Orthorhombic Lu2RuP from first principles

This crystal was derived from La2RuP (Amm2) by replacing La by Lu.

How was it computed?
PBEsol: plane-wave DFT, gave the structure
HSE06: hybrid DFT, relaxed for itself

Computing times, on virtual CPUs of a shared AMD EPYC server
Method | k-points | One run
PBEsol | 9×10×10 | 53 s on 1 CPU
r2SCAN | 9×10×10 | 86 s on 1 CPU
HSE06 | 7×8×8 | 67 s on 4 CPUs
HSEsol | 7×8×8 | 56 s on 4 CPUs
PBEsol+DMFT (w2dynamics) | 10×10×10 | not given
One run is the wall time to compute the 4-atom cell from scratch, at fixed geometry with those k-points, plus any analysis of its bands, orbitals and charges, which differs between methods. DMFT's k-points and times are for primitive cells, which can have fewer atoms, and one run covers its bands and all the iterations of its loop.

A machine-learned potential finds that this structure, once disturbed, distorts and gains at least 9 meV per atom. The formation energy's elemental references include orthorhombic P. The plasma energy is the unscreened one, from the bands' slopes on the Fermi surface, which was sampled on a fine grid of its own, and not on the k-mesh. It is not the plasmon's energy, which is shifted by transitions between bands. Among metals that have been measured, Drude fits to optical data mostly come within 10% of such values for simple and noble metals. They are up to about 40% lower for transition metals and their compounds, and lower still for strongly correlated ones. The mean over directions is a root mean square. The product ρλ of resistivity and mean free path follows from the Fermi surface alone, which was sampled on a fine grid of its own, and not on the k-mesh. It assumes one mean free path λ for all electrons, and gives neither ρ nor λ by itself. The smaller it is, the less resistivity a thin film's or wire's surfaces add. As a guide to real films it is rough: among metals that have been measured, fits to resistivity against thickness match it for some, and are larger for most, at times tenfold. The mean over directions is a harmonic one. HSE06 tends to make a metal's bands too wide and its moments too large, so a GGA is often nearer to measurement.

Where are the atoms?
The crystal is orthorhombic (Amm2). Its primitive cell in fractional coordinates:
a, b, c = 3.857, 5.419, 5.419 Å; α, β, γ = 41.82°, 90°, 90°
P 0.5 0.4364 0.4364
Ru 0 0.2895 0.2895
Lu 0 0.0032 0.0032
Lu 0.5 0.7213 0.7213

What does the calculation predict?
Property | Method and value
Formation energy (eV/atom) | PBEsol gives −0.930, HSE06 gives −1.035
Volume per atom (Å³) | PBEsol gives 18.88, HSE06 gives 19.64
Drude plasma energy (mean over directions), in eV | PBEsol gives 3.19
Resistivity times mean free path, ρλ (mean over directions), in 10⁻¹⁶ Ω m² | PBEsol gives 21.3

It has no band gap in PBEsol, and the states at the Fermi level are mainly Lu d and Ru d. It has none in HSE06 or HSEsol either. Dynamical mean-field theory (PBEsol+DMFT in w2dynamics; U = 4.7 eV and J = 0.62 eV on Ru d; a static U of 2 eV on P p; no 4f states) describes the paramagnet at 600 K. Such results depend on U and J, and some true Mott insulators stay metals. The paramagnet is a Fermi liquid. It has a mass enhancement of 1.1 and no large unscreened d moment.

What is known of its stability?
At 0 K, PBEsol finds no imaginary vibration at the zone centre.